Computed properties of Pt16ZrBi (C2/m)

This crystal was derived from Pt8Sb (I4/mmm) by replacing 50% of the Sb by Bi in an ordered pattern, then replacing Sb by Zr.

The DFT code relaxed the cell in PBEsol, with the DFT code's soft PAW datasets, plane waves to 420 eV, Gaussian smearing of 0.1 eV. A copy was also relaxed with the hybrid HSE06, the machine-learned potential PET-OMat-S and r2SCAN.

Computing times, on virtual CPUs of a shared AMD EPYC server
Method | k-points | One run
PBEsol | 5×5×4 | 1.8 min on 1 CPU
r2SCAN | 5×5×4 | 51 s on 2 CPUs
HSEsol | 5×5×4 | 81 s on 12 CPUs
HSE06 | 5×5×4 | 65 s on 12 CPUs
PET-OMat-S | n/a | under 1 s on 1 CPU
One run is the wall time to compute the 18-atom cell from scratch, at fixed geometry with those k-points, plus any analysis of its bands, orbitals and charges, which differs between methods.

HSE06 tends to make a metal's bands too wide and its moments too large, so a GGA is often nearer to measurement. The density of states is a broadened average over interpolated bands, and can be 20% or more from the value at the Fermi level itself.

The crystal is monoclinic, C2/m (No. 12), with a = 9.322 Å, b = 8.435 Å, c = 7.951 Å, β = 115.3°. Its sites are Bi 2a (0, 0, 0); Zr 2c (0, 0, 1/2); Pt 8j (0.331, 0.332, 0.170), 8j (0.166, 0.167, 0.338), 4g (0, 0.337, 0), 4h (0, 0.332, 1/2), 4i (0.337, 0, 0.170), 4i (0.332, 0, 0.665).

At 0 K, PBEsol finds no imaginary vibration at the zone centre.

Property | PBEsol | HSE06 | PET-OMat-S | r2SCAN
Formation energy (eV/atom) | −0.245 | −0.334 | −0.255 | −0.261
Volume per atom (Å³) | 15.70 | 15.81 | 16.31 | 15.99
Bulk modulus (GPa) | 252 | n/a | 212 | 238
Density of states within 0.4 eV of E_F (states/eV per atom) | 0.92 | 0.70 | n/a | 0.88
Shear modulus (GPa) | 72 | n/a | 50 | 64
Debye temperature from elasticity (K) | 254 | n/a | 214 | 240
Highest phonon at Γ (cm⁻¹) | 206 | n/a | 186 | 199

It has no band gap in PBEsol, and the states at the Fermi level are mainly Pt d. It has none in HSEsol or HSE06 either. The tight-binding model GFN1-xTB disagrees on the shear modulus, giving 18 GPa.